Crystal record: Dy2MnP2 (Cmcm)

The starting structure is that of Tb2NiAs2 (P63/mmc), with Tb replaced by Dy, Ni replaced by Mn, and As replaced by P.

VASP relaxed the atoms and the lattice in PBE, with PBE PAW potentials (P, Mn_pv, Dy_3), a 520 eV cutoff, Gaussian smearing of 0.1 eV and 7×4×2 k-points along the computed cell's own vectors. The spins are collinear and spin–orbit coupling is left out, so no moment has an orbital part. An atom's moment is the part within a sphere round it, so the atoms' moments needn't add up to the cell's. In a test, such moments on V to Ni lay typically 0.2 to 0.4 μB from measured ordered moments. In a test, a search of spin orders like the one below ended with antiparallel spins for three in four known antiferromagnets, and with parallel ones for seven in eight ferromagnets.

Computing times, on virtual CPUs of a shared server
Method | k-points | Work | Runs | Total CPU time
PBE (VASP) | 7×4×2 | 1 cell of 20 atoms, relaxed | 11 | 6.1 h
A total includes any relaxation, mostly from another method's geometry, and further runs for band edges, spin states, other properties or references, whose cells and meshes can differ.

A machine-learned potential finds that the relaxed structure, once disturbed, distorts and gains about 36 meV per atom or more. The 4f electrons of Dy are frozen in the core, as in Dy³⁺, so no computed moment includes theirs. By Hund's rules the free ion has 10 μB, from spin and orbit together, and a crystal's field can lower that. The PBE formation energy is against the pure elements, each relaxed by the same method, and has no fitted corrections. In a test on known compounds, such values lay typically 0.05 eV per atom from measured enthalpies, and over 0.18 in one case of ten. It doesn't show whether the crystal is stable against other compounds.

The crystal is orthorhombic (Cmcm). Its 20-atom cell in extended XYZ format, in Å:
20
Lattice="4.0526 0 0 0 7.0312 0 0 0 13.886" pbc="T T T"
P 0 0 0
P 0 0 6.943
P 2.026 1.163 3.472
P 0 2.353 10.415
P 2.026 3.516 0
P 2.026 3.516 6.943
P 0 4.679 3.472
P 2.026 5.868 10.415
Mn 0 0.03 10.415
Mn 0 7.001 3.472
Mn 2.026 3.546 10.415
Mn 2.026 3.486 3.472
Dy 2.026 1.168 12.359
Dy 0 2.347 1.527
Dy 0 2.347 5.416
Dy 2.026 1.168 8.47
Dy 0 4.684 12.359
Dy 2.026 5.863 1.527
Dy 2.026 5.863 5.416
Dy 0 4.684 8.47

Spin moments in μB, without the 4f electrons of Dy, in the same order of atoms:
PBE: 0.00 0.00 0.00 0.00 0.00 0.00 0.00 0.00 2.94 −2.94 −2.94 2.94 −0.01 −0.01 −0.01 −0.01 0.01 0.01 0.01 0.01

Net spin moment of the 20-atom cell, without the 4f electrons of Dy: PBE gives 0.00 μB
Formation energy: PBE gives −1.106 eV/atom
Volume: PBE gives 19.78 Å³ per atom

In PBE the state given has antiparallel spins that cancel, and no gap or one of under 0.1 eV. Its spins started with sizes of 4 μB on Mn. The cell was doubled to hold this order. The crystal was first relaxed from a start with parallel spins, and two other patterns of signs were then tried at that geometry. The lower lay 55 meV per atom of Mn below the first state, so it was relaxed in its turn and is the one given. The first had parallel spins, with a net moment of 12.45 μB for this cell. An order that wasn't tried may lie lower. The relaxation kept the symmetry of the atoms and their starting spins. Any distortions of under 0.02 Å were then averaged out. The crystal started in the space group P63/mmc and ended in Cmcm. That change may belong to this one state at 0 K, and need not be seen in a sample.